Computed properties of Nb3Co8Pt (P3m1)

The starting structure is a calculated one from the Alexandria database (agm003587724).

Method
We optimised the atoms and lattice with plane-wave r2SCAN in VASP, keeping the symmetry. For comparison we relaxed it with PBEsol (VASP) and the machine-learned potential PET-OMat-S.

Computing times, on virtual CPUs of a shared AMD EPYC server
Method | k-points | One run
r2SCAN (VASP) | 8×8×4 | not given
r2SCAN (GPAW) | 8×8×4 | 18 min on 8 CPUs
PBEsol (VASP) | 8×8×4 | not given
MGGAC (VASP) | 8×8×4 | not given
PET-OMat-S | n/a | under 1 s on 1 CPU
PBEsol+DMFT (w2dynamics) | 8×8×4 | not given
One run is the wall time to compute the 12-atom cell from scratch, at fixed geometry with those k-points, plus any analysis of its bands, orbitals and charges, which differs between methods. DMFT's k-points and times are for primitive cells, which can have fewer atoms, and one run covers its bands and all the iterations of its loop.

r2SCAN tends to overstate a metal's moments. The spins were started parallel, and another order may lie lower. The k-mesh alone can make changes of about 3% in the density of states, so its trend here is hardly resolved.

Structure
The crystal is trigonal (P3m1). Its primitive cell in extended XYZ format, in Å:
12
Lattice="4.7553 0 0 -2.3777 4.1182 0 0 0 7.7985" pbc="T T T"
Co 2.378 1.373 3.507
Co 2.378 1.373 7.415
Co 1.163 2.074 1.557
Co 0 4.088 1.557
Co -1.163 2.074 1.557
Co 3.583 0.677 5.465
Co 2.378 2.764 5.465
Co 1.173 0.677 5.465
Nb 0 0 0.042
Nb 0 0 3.001
Nb 0 2.745 4.08
Pt 0 2.745 6.941

Properties
Formation energy (eV/atom): r2SCAN gives −0.175, PBEsol gives −0.259, PET-OMat-S gives −0.203
Spin moment per atom (μB): r2SCAN gives 1.13, PBEsol gives 0.14
Volume per atom (Å³): r2SCAN gives 12.73, PBEsol gives 12.00, PET-OMat-S gives 12.62
Bulk modulus (GPa): PET-OMat-S gives 184

It has no band gap in r2SCAN, and the states at the Fermi level are mainly Co d. Dynamical mean-field theory (PBEsol+DMFT in w2dynamics; U = 7.3 eV and J = 0.88 eV on Co d; U = 3 eV and J = 0.48 eV on Nb d) describes the paramagnet at 600 K. Such results depend on U and J. The paramagnet is a Fermi liquid. It has a mass enhancement of 1.6 and no large unscreened d moment.

Stability
At 0 K, PET-OMat-S finds no imaginary vibration in a supercell of 48 atoms.